Relaxed structures: HfZrCN

In HfZrCN, one C atom in 7 was replaced by P or S. All runs used one cell of 28 atoms, in which the atoms and the lattice relaxed.

P substituting for C in HfZrCN (R3m), 1 in 7, relaxed in r2SCAN (VASP):
{"group": "R3", "cell": {"a": 8.721, "c": 16.145}, "sites": [["C", "9b", 0.0456, 0.2363, 0.7005], ["C", "9b", 0.1431, 0.7128, 0.0333], ["Hf", "3a", 0, 0, 0.2876], ["Hf", "9b", 0.0477, 0.2535, 0.9491], ["Hf", "9b", 0.1427, 0.7121, 0.2875], ["N", "3a", 0, 0, 0.5378], ["N", "9b", 0.0517, 0.24, 0.2044], ["N", "9b", 0.1447, 0.7186, 0.5383], ["P", "3a", 0, 0, 0.0346], ["Zr", "3a", 0, 0, 0.7839], ["Zr", "9b", 0.0463, 0.2367, 0.4502], ["Zr", "9b", 0.128, 0.714, 0.7886]]}

P substituting for C in HfZrCN (R3m), 1 in 7, relaxed in LDA (Quantum ESPRESSO):
{"group": "R3", "cell": {"a": 8.612, "c": 15.922}, "sites": [["C", "9b", 0.046, 0.8096, 0.6329], ["C", "9b", 0.1426, 0.4303, 0.9658], ["Hf", "3a", 0, 0, 0.7132], ["Hf", "9b", 0.0454, 0.8093, 0.3796], ["Hf", "9b", 0.1284, 0.4134, 0.718], ["N", "3a", 0, 0, 0.4626], ["N", "9b", 0.0519, 0.8121, 0.1286], ["N", "9b", 0.1457, 0.4271, 0.463], ["P", "3a", 0, 0, 0.9651], ["Zr", "3a", 0, 0, 0.2153], ["Zr", "9b", 0.0479, 0.7955, 0.8776], ["Zr", "9b", 0.1428, 0.4301, 0.2159]]}

S substituting for C in HfZrCN (R3m), 1 in 7, relaxed in r2SCAN (VASP):
{"group": "R3", "cell": {"a": 8.714, "c": 16.115}, "sites": [["C", "9b", 0.0466, 0.2382, 0.5577], ["C", "9b", 0.1424, 0.7139, 0.8901], ["Hf", "3a", 0, 0, 0.1454], ["Hf", "9b", 0.0476, 0.2568, 0.8053], ["Hf", "9b", 0.1425, 0.7115, 0.1448], ["N", "3a", 0, 0, 0.3951], ["N", "9b", 0.0511, 0.2387, 0.061], ["N", "9b", 0.1457, 0.7177, 0.3965], ["S", "3a", 0, 0, 0.8912], ["Zr", "3a", 0, 0, 0.6407], ["Zr", "9b", 0.0465, 0.2367, 0.3073], ["Zr", "9b", 0.1242, 0.713, 0.6465]]}

S substituting for C in HfZrCN (R3m), 1 in 7, relaxed in LDA (Quantum ESPRESSO):
{"group": "R3", "cell": {"a": 8.603, "c": 15.891}, "sites": [["C", "9b", 0.0465, 0.2379, 0.7011], ["C", "9b", 0.1423, 0.7137, 0.0335], ["Hf", "3a", 0, 0, 0.2872], ["Hf", "9b", 0.0481, 0.2556, 0.948], ["Hf", "9b", 0.1424, 0.7118, 0.2871], ["N", "3a", 0, 0, 0.5375], ["N", "9b", 0.0514, 0.2385, 0.2032], ["N", "9b", 0.1461, 0.7177, 0.5389], ["S", "3a", 0, 0, 0.0344], ["Zr", "3a", 0, 0, 0.7844], ["Zr", "9b", 0.0462, 0.2366, 0.4508], ["Zr", "9b", 0.1263, 0.7139, 0.7897]]}
